Relaxed structures: Ba2ZrTiO6

In Ba2ZrTiO6, one Ti atom in 4 was replaced by Ga, In or Ta. All runs used one cell of 40 atoms, in which the atoms and the lattice relaxed.

Ga substituting for Ti in Ba2ZrTiO6 (Amm2), 1 in 4, spin-polarized, relaxed in PBE:
{"group": "Fmm2", "cell": {"a": 11.858, "b": 16.274, "c": 11.911}, "sites": [["Ba", "8c", 0, 0.1178, 0.6274], ["Ba", "8c", 0, 0.1214, 0.1239], ["Ba", "16e", 0.2489, 0.1193, 0.8754], ["Ga", "4a", 0, 0, 0.8906], ["O", "8c", 0, 0.1177, 0.8681], ["O", "8c", 0, 0.121, 0.3635], ["O", "8d", 0.1178, 0, 0.485], ["O", "8d", 0.1275, 0, 0.9971], ["O", "8d", 0.1277, 0, 0.2392], ["O", "8d", 0.1359, 0, 0.7338], ["O", "16e", 0.1249, 0.2479, 0.7446], ["O", "16e", 0.125, 0.2496, 0.9946], ["O", "16e", 0.2489, 0.1203, 0.1156], ["Ti", "4a", 0, 0, 0.3852], ["Ti", "8d", 0.2414, 0, 0.1341], ["Zr", "8b", 0.25, 0.25, 0.1214], ["Zr", "8c", 0, 0.2492, 0.8715]]}

Ta substituting for Ti in Ba2ZrTiO6 (Amm2), 1 in 4, spin-polarized, relaxed in PBE:
{"group": "Fmm2", "cell": {"a": 11.791, "b": 16.463, "c": 11.797}, "sites": [["Ba", "8c", 0, 0.1207, 0.6193], ["Ba", "8c", 0, 0.1211, 0.1247], ["Ba", "16e", 0.2467, 0.1206, 0.3716], ["O", "8c", 0, 0.12, 0.367], ["O", "8c", 0, 0.121, 0.872], ["O", "8d", 0.1201, 0, 0.4909], ["O", "8d", 0.1222, 0, 0.7502], ["O", "8d", 0.1232, 0, 0.9954], ["O", "8d", 0.1303, 0, 0.2404], ["O", "16e", 0.1249, 0.2496, 0.4953], ["O", "16e", 0.1249, 0.25, 0.2453], ["O", "16e", 0.248, 0.1195, 0.6187], ["Ta", "4a", 0, 0, 0.8695], ["Ti", "4a", 0, 0, 0.3826], ["Ti", "8d", 0.2417, 0, 0.1242], ["Zr", "8b", 0.25, 0.25, 0.1205], ["Zr", "8c", 0, 0.2486, 0.3707]]}
